Relaxed structures: SnGe3O8

In SnGe3O8, a fraction x of the Ge atoms was replaced by Si. Every composition used one cell of 12 atoms with 3 of these sites, and the atoms and the lattice relaxed.

SnGe3O8 (P2), relaxed in PBEsol (VASP):
{"group": "P2", "cell": {"a": 4.444, "b": 5.444, "c": 4.911, "beta": 91.37}, "sites": [["Ge", "1a", 0, 0.847, 0], ["Ge", "1b", 0, 0.1605, 0.5], ["Ge", "1c", 0.5, 0.3326, 0], ["O", "2e", 0.2107, 0.8995, 0.6825], ["O", "2e", 0.24, 0.1105, 0.1768], ["O", "2e", 0.261, 0.6081, 0.1496], ["O", "2e", 0.2628, 0.3776, 0.6757], ["Sn", "1d", 0.5, 0.6686, 0.5]]}

SnGe3O8 (P2), relaxed in PBE+D3 (SIESTA):
{"group": "P2", "cell": {"a": 4.488, "b": 5.526, "c": 4.986, "beta": 91.43}, "sites": [["Ge", "1a", 0, 0.8468, 0], ["Ge", "1b", 0, 0.1612, 0.5], ["Ge", "1c", 0.5, 0.3314, 0], ["O", "2e", 0.2128, 0.9017, 0.6838], ["O", "2e", 0.242, 0.1078, 0.1788], ["O", "2e", 0.2592, 0.6058, 0.1514], ["O", "2e", 0.2606, 0.3804, 0.677], ["Sn", "1d", 0.5, 0.6691, 0.5]]}

SnSiGe2O8 (P2), relaxed in PBEsol (VASP):
{"group": "P2", "cell": {"a": 4.401, "b": 5.361, "c": 4.833, "beta": 92.14}, "sites": [["Ge", "1b", 0, 0.1567, 0.5], ["Ge", "1c", 0.5, 0.3317, 0], ["O", "2e", 0.2022, 0.8943, 0.6973], ["O", "2e", 0.2355, 0.1029, 0.1724], ["O", "2e", 0.2514, 0.6186, 0.1436], ["O", "2e", 0.2668, 0.3771, 0.6723], ["Si", "1a", 0, 0.8486, 0], ["Sn", "1d", 0.5, 0.6771, 0.5]]}

SnSiGe2O8 (P2), relaxed in PBE+D3 (SIESTA):
{"group": "P2", "cell": {"a": 4.442, "b": 5.435, "c": 4.891, "beta": 92.3}, "sites": [["Ge", "1b", 0, 0.1568, 0.5], ["Ge", "1c", 0.5, 0.3299, 0], ["O", "2e", 0.203, 0.8957, 0.7003], ["O", "2e", 0.2365, 0.0998, 0.1739], ["O", "2e", 0.2485, 0.6181, 0.1446], ["O", "2e", 0.2656, 0.3797, 0.6731], ["Si", "1a", 0, 0.848, 0], ["Sn", "1d", 0.5, 0.6787, 0.5]]}

SnSi3O8 (P2), relaxed in PBE+D3 (SIESTA):
{"group": "P2", "cell": {"a": 4.298, "b": 5.26, "c": 4.743, "beta": 92.24}, "sites": [["O", "2e", 0.1939, 0.9026, 0.6897], ["O", "2e", 0.244, 0.1135, 0.1769], ["O", "2e", 0.2568, 0.6095, 0.1336], ["O", "2e", 0.2586, 0.3651, 0.6789], ["Si", "1a", 0, 0.8559, 0], ["Si", "1b", 0, 0.1561, 0.5], ["Si", "1c", 0.5, 0.3348, 0], ["Sn", "1d", 0.5, 0.672, 0.5]]}
